Relaxed structures: Y5S6

Shear strain was applied to Y5S6 between [010] and [001]. The strain is the decrease of the right angle between them, in hundredths of a radian. Only the atoms relaxed in the strained cells.

Y5S6 (C2/m), +1.12% shear strain between [010] and [001], relaxed in r2SCAN (VASP):
{"group": "P-1", "cell": {"a": 6.737, "b": 6.744, "c": 6.761, "alpha": 60.13, "beta": 70.5, "gamma": 80.93}, "sites": [["S", "2i", 0.2472, 0.3359, 0.5841], ["S", "2i", 0.2489, 0.6658, 0.9183], ["S", "2i", 0.2536, 0.0003, 0.249], ["Y", "1a", 0, 0, 0], ["Y", "2i", 0.0001, 0.675, 0.663], ["Y", "2i", 0.5, 0.3318, 0.8337]]}

Y5S6 (C2/m), +1.12% shear strain between [010] and [001], relaxed in PBEsol (Quantum ESPRESSO):
{"group": "P-1", "cell": {"a": 6.652, "b": 6.655, "c": 6.67, "alpha": 60.14, "beta": 70.51, "gamma": 80.94}, "sites": [["S", "2i", 0.2492, 0.3328, 0.5834], ["S", "2i", 0.2511, 0.6689, 0.9145], ["S", "2i", 0.255, 0.0002, 0.2514], ["Y", "1a", 0, 0, 0], ["Y", "2i", 0, 0.6727, 0.6642], ["Y", "2i", 0.4999, 0.3319, 0.8336]]}

Y5S6 (C2/m), +2.25% shear strain between [010] and [001], relaxed in r2SCAN (VASP):
{"group": "P-1", "cell": {"a": 6.733, "b": 6.737, "c": 6.761, "alpha": 70.5, "beta": 60.3, "gamma": 81.49}, "sites": [["S", "2i", 0.0006, 0.2536, 0.2489], ["S", "2i", 0.3334, 0.7502, 0.0824], ["S", "2i", 0.3367, 0.2463, 0.584], ["Y", "1a", 0, 0, 0], ["Y", "2i", 0.3249, 0.9998, 0.3364], ["Y", "2i", 0.3318, 0.4999, 0.8332]]}

Y5S6 (C2/m), +2.25% shear strain between [010] and [001], relaxed in PBEsol (Quantum ESPRESSO):
{"group": "P-1", "cell": {"a": 6.644, "b": 6.652, "c": 6.67, "alpha": 70.51, "beta": 60.3, "gamma": 81.49}, "sites": [["S", "2i", 0.0005, 0.255, 0.2513], ["S", "2i", 0.3302, 0.748, 0.0863], ["S", "2i", 0.3337, 0.2483, 0.5833], ["Y", "1a", 0, 0, 0], ["Y", "2i", 0.3273, 0, 0.3352], ["Y", "2i", 0.3319, 0.4999, 0.8332]]}

Y5S6 (C2/m), +3.38% shear strain between [010] and [001], relaxed in r2SCAN (VASP):
{"group": "P-1", "cell": {"a": 6.722, "b": 6.738, "c": 6.761, "alpha": 70.5, "beta": 60.46, "gamma": 82.04}, "sites": [["S", "2i", 0.0008, 0.2536, 0.2488], ["S", "2i", 0.3326, 0.7494, 0.0832], ["S", "2i", 0.3375, 0.2454, 0.584], ["Y", "1a", 0, 0, 0], ["Y", "2i", 0.3249, 0.9998, 0.3359], ["Y", "2i", 0.3318, 0.4999, 0.8327]]}

Y5S6 (C2/m), +3.38% shear strain between [010] and [001], relaxed in PBEsol (Quantum ESPRESSO):
{"group": "P-1", "cell": {"a": 6.634, "b": 6.653, "c": 6.67, "alpha": 70.5, "beta": 60.47, "gamma": 82.05}, "sites": [["S", "2i", 0.0007, 0.2549, 0.2513], ["S", "2i", 0.3293, 0.7471, 0.0872], ["S", "2i", 0.3346, 0.2473, 0.5833], ["Y", "1a", 0, 0, 0], ["Y", "2i", 0.3273, 0, 0.3346], ["Y", "2i", 0.3319, 0.4998, 0.8327]]}
